Relaxed structures: BiSbSeTe2

The amount of Ge in BiSbSeTe2 was varied, by putting it in place of one Sb atom in cells of 35 and 20 atoms. In each cell the atoms and the lattice relaxed.

BiSbSeTe2 (R3m), relaxed in PBE+D3(BJ) (VASP):
{"group": "R3m", "cell": {"a": 4.244, "c": 29.493}, "sites": [["Bi", "3a", 0, 0, 0.1059], ["Sb", "3a", 0, 0, 0.8946], ["Se", "3a", 0, 0, 0.502], ["Te", "3a", 0, 0, 0.2862], ["Te", "3a", 0, 0, 0.7113]]}

BiSbSeTe2 (R3m), relaxed in PBE+D3 (CP2K):
{"group": "R3m", "cell": {"a": 4.302, "c": 30.025}, "sites": [["Bi", "3a", 0, 0, 0.1065], ["Sb", "3a", 0, 0, 0.8941], ["Se", "3a", 0, 0, 0.5015], ["Te", "3a", 0, 0, 0.2846], ["Te", "3a", 0, 0, 0.7133]]}

Ge substituting for Sb in BiSbSeTe2 (R3m), 14.3% Ge, relaxed in PBE+D3(BJ) (VASP):
{"group": "R3", "cell": {"a": 11.162, "c": 29.589}, "sites": [["Bi", "3a", 0, 0, 0.1053], ["Bi", "9b", 0.0468, 0.2375, 0.7728], ["Bi", "9b", 0.1417, 0.7123, 0.1059], ["Ge", "3a", 0, 0, 0.8982], ["Sb", "9b", 0.0499, 0.241, 0.5616], ["Sb", "9b", 0.1427, 0.7164, 0.8951], ["Se", "3a", 0, 0, 0.5018], ["Se", "9b", 0.0476, 0.2379, 0.1686], ["Se", "9b", 0.1415, 0.7146, 0.5013], ["Te", "3a", 0, 0, 0.2864], ["Te", "3a", 0, 0, 0.7109], ["Te", "9b", 0.0466, 0.234, 0.9527], ["Te", "9b", 0.0476, 0.2385, 0.3773], ["Te", "9b", 0.1428, 0.7148, 0.7107], ["Te", "9b", 0.143, 0.7146, 0.2865]]}

Ge substituting for Sb in BiSbSeTe2 (R3m), 14.3% Ge, relaxed in PBE+D3 (CP2K):
{"group": "R3", "cell": {"a": 11.32, "c": 30.004}, "sites": [["Bi", "3a", 0, 0, 0.106], ["Bi", "9b", 0.0469, 0.2376, 0.7733], ["Bi", "9b", 0.1414, 0.7118, 0.1066], ["Ge", "3a", 0, 0, 0.896], ["Sb", "9b", 0.0502, 0.2414, 0.5614], ["Sb", "9b", 0.1428, 0.7168, 0.8948], ["Se", "3a", 0, 0, 0.5013], ["Se", "9b", 0.0475, 0.2381, 0.1681], ["Se", "9b", 0.1426, 0.7145, 0.5011], ["Te", "3a", 0, 0, 0.2851], ["Te", "3a", 0, 0, 0.7127], ["Te", "9b", 0.0462, 0.2317, 0.9507], ["Te", "9b", 0.0471, 0.2383, 0.3791], ["Te", "9b", 0.1428, 0.7147, 0.7126], ["Te", "9b", 0.143, 0.7148, 0.2852]]}

Ge substituting for Sb in BiSbSeTe2 (R3m), 25% Ge, relaxed in PBE+D3(BJ) (VASP):
{"group": "R3m", "cell": {"a": 8.4, "c": 29.601}, "sites": [["Bi", "3a", 0, 0, 0.1076], ["Bi", "9b", 0.1673, 0.3345, 0.4385], ["Ge", "3a", 0, 0, 0.8991], ["Sb", "9b", 0.0003, 0.5001, 0.8951], ["Se", "3a", 0, 0, 0.5019], ["Se", "9b", 0.1673, 0.3347, 0.8348], ["Te", "3a", 0, 0, 0.2872], ["Te", "3a", 0, 0, 0.7096], ["Te", "9b", 0.0013, 0.5007, 0.7101], ["Te", "9b", 0.1687, 0.3374, 0.6196]]}

Ge substituting for Sb in BiSbSeTe2 (R3m), 25% Ge, relaxed in PBE+D3 (CP2K):
{"group": "R3m", "cell": {"a": 8.531, "c": 29.836}, "sites": [["Bi", "3a", 0, 0, 0.1079], ["Bi", "9b", 0.1676, 0.3353, 0.4392], ["Ge", "3a", 0, 0, 0.8967], ["Sb", "9b", 0.1669, 0.3338, 0.2285], ["Se", "3a", 0, 0, 0.5015], ["Se", "9b", 0.0007, 0.5003, 0.5013], ["Te", "3a", 0, 0, 0.2862], ["Te", "3a", 0, 0, 0.7109], ["Te", "9b", 0.0009, 0.5005, 0.7119], ["Te", "9b", 0.1701, 0.3402, 0.618]]}
